Computed properties of Ta3TiW2Pt2 (I4mm)

This crystal was derived from Nb2MoPt (P4/mmm) by replacing Nb by Ti, then replacing 75% of the Ti by Ta in an ordered pattern, then replacing Mo by W.

How was it computed?
Our DFT code relaxed the cell in r2SCAN, with our DFT code's soft PAW datasets, plane waves to 500 eV, Gaussian smearing of 0.1 eV. A copy was also relaxed with the hybrid HSE06 (our DFT code), the machine-learned potential MACE-MPA-0 and mBEEF (VASP).

Computing times, on virtual CPUs of a shared AMD EPYC server
Method | k-points | One run
r2SCAN (our DFT code) | 8×8×8 | 1.7 min on 1 CPU
r2SCAN (GPAW) | 8×8×8 | not given
r2SCAN (our DFT code, second run) | 8×8×8 | 3 min on 2 CPUs
mBEEF (VASP) | 8×8×8 | not given
HSE06 (our DFT code) | 7×7×7 | 82 s on 8 CPUs
MACE-MPA-0 | n/a | under 1 s on 1 CPU
PBEsol+DMFT (w2dynamics) | 8×8×8 | not given
One run is the wall time to compute the 8-atom cell from scratch, at fixed geometry with those k-points, plus any analysis of its bands, orbitals and charges, which differs between methods. DMFT's k-points and times are for primitive cells, which can have fewer atoms, and one run covers its bands and all the iterations of its loop.

HSE06 tends to make a metal's bands too wide and its moments too large, so a GGA is often nearer to measurement. mBEEF is a meta-GGA that was fitted to molecules, solids and adsorption together. The density of states is a broadened average over interpolated bands, and can be 20% or more from the value at the Fermi level itself.

Where are the atoms?
The crystal is tetragonal (I4mm). Its primitive cell in extended XYZ format, in Å:
8
Lattice="-3.2586 3.2586 0 -3.2586 -3.2586 0 3.2586 0 6.2138" pbc="T T T"
Ta 0 0 1.507
Ta -3.259 0 1.516
Ta 0 0 4.694
Ti -3.259 0 4.698
W -1.629 1.629 6.206
W -1.629 -1.629 6.206
Pt -1.629 -1.629 3.122
Pt -1.629 1.629 3.122

What is known of its stability?
At 0 K, PBEsol in our DFT code finds a vibration that is very soft or unstable.

What does the calculation predict?
Property | r2SCAN | HSE06 | MACE-MPA-0 | mBEEF
Formation energy (eV/atom) | −0.408 | −0.441 | −0.384 | −0.428
Volume per atom (Å³) | 16.50 | 16.45 | 16.64 | 15.99
Density of states at E_F (states/eV per atom) | 0.74 | 0.58 | n/a | 0.72

It has no band gap in r2SCAN. It has none in HSE06 either. Dynamical mean-field theory (PBEsol+DMFT in w2dynamics; U = 3.7 eV and J = 0.57 eV on Ti d) describes the paramagnet at 600 K. Such results depend on U and J. The paramagnet is a Fermi liquid. It has a mass enhancement of 1.0 and no large unscreened d moment.